Relaxed structures: In3Ga4P2As5

In In3Ga4P2As5, every P atom was replaced by N or Sb. Each began in the structure of In3Ga4P2As5, and the atoms and the lattice relaxed within its symmetry.

In3Ga4N2As5 (R3m), unstable to distortion according to a learned potential, relaxed in PBEsol (VASP):
{"group": "R3m", "cell": {"a": 3.904, "c": 67.951}, "sites": [["As", "3a", 0, 0, 0.0311], ["As", "3a", 0, 0, 0.4683], ["As", "3a", 0, 0, 0.6128], ["As", "3a", 0, 0, 0.7461], ["As", "3a", 0, 0, 0.8905], ["Ga", "3a", 0, 0, 0.1482], ["Ga", "3a", 0, 0, 0.2929], ["Ga", "3a", 0, 0, 0.7103], ["Ga", "3a", 0, 0, 0.9949], ["In", "3a", 0, 0, 0.4301], ["In", "3a", 0, 0, 0.5747], ["In", "3a", 0, 0, 0.8518], ["N", "3a", 0, 0, 0.1768], ["N", "3a", 0, 0, 0.3214]]}

In3Ga4Sb2As5 (R3m), relaxed in PBEsol (VASP):
{"group": "R3m", "cell": {"a": 4.223, "c": 72.833}, "sites": [["As", "3a", 0, 0, 0.1054], ["As", "3a", 0, 0, 0.2533], ["As", "3a", 0, 0, 0.3896], ["As", "3a", 0, 0, 0.5375], ["As", "3a", 0, 0, 0.9635], ["Ga", "3a", 0, 0, 0.287], ["Ga", "3a", 0, 0, 0.713], ["Ga", "3a", 0, 0, 0.8612], ["Ga", "3a", 0, 0, 0.9972], ["In", "3a", 0, 0, 0.1412], ["In", "3a", 0, 0, 0.4258], ["In", "3a", 0, 0, 0.5739], ["Sb", "3a", 0, 0, 0.6766], ["Sb", "3a", 0, 0, 0.8247]]}
